Relaxed structures: CdPb

Films of CdPb with (11-20) faces were cut to different thicknesses. Each has the bulk's composition, and bare surfaces. The in-plane lattice was held at the bulk's, and all atoms relaxed.

CdPb (P-6m2), relaxed in PBEsol (GPAW):
{"group": "P-6m2", "cell": {"a": 3.38, "c": 5.277}, "sites": [["Cd", "1a", 0, 0, 0], ["Pb", "1d", "1/3", "2/3", 0.5]]}

The (11-20) surface of CdPb (P-6m2), 5.1 Å film, relaxed in PBEsol (GPAW):
6
Lattice="5.277 0 0 0 5.8538 0 0 0 16.3904" pbc="T T F"
Pb 2.639 1.175 6.598
Cd 0 2.735 6.729
Pb 2.639 3.958 8.195
Cd 0 5.784 8.195
Cd 0 2.735 9.662
Pb 2.639 1.175 9.793

The (11-20) surface of CdPb (P-6m2), 6.8 Å film, relaxed in PBEsol (GPAW):
8
Lattice="5.277 0 0 0 5.8538 0 0 0 18.0857" pbc="T T F"
Pb 2.639 1.22 6.688
Cd 0 2.664 7.504
Cd 0 5.629 7.504
Pb 2.639 4.146 8.194
Pb 2.639 1.22 9.892
Cd 0 2.702 10.581
Cd 0 5.59 10.581
Pb 2.639 4.146 11.398

The (11-20) surface of CdPb (P-6m2), 8.5 Å film, relaxed in PBEsol (GPAW):
10
Lattice="5.277 0 0 0 5.8538 0 0 0 19.7809" pbc="T T F"
Pb 2.639 1.033 6.511
Cd 0 2.583 7.022
Pb 2.639 3.989 8.047
Cd 0 5.788 8.25
Pb 2.639 1.151 9.89
Cd 0 3.282 9.89
Cd 0 5.788 11.531
Pb 2.639 3.989 11.734
Cd 0 2.583 12.759
Pb 2.639 1.033 13.27

The (11-20) surface of CdPb (P-6m2), 10.2 Å film, relaxed in PBEsol (GPAW):
12
Lattice="5.277 0 0 0 5.8538 0 0 0 21.4761" pbc="T T F"
Pb 2.639 1.017 6.479
Cd 0 2.482 7.317
Pb 2.639 3.959 7.959
Cd 0 5.582 8.186
Pb 2.639 1.257 9.804
Cd 0 3.264 10.284
Cd 0 0.338 11.192
Pb 2.639 4.183 11.672
Cd 0 2.655 13.29
Pb 2.639 1.032 13.517
Cd 0 5.409 14.159
Pb 2.639 3.944 14.997
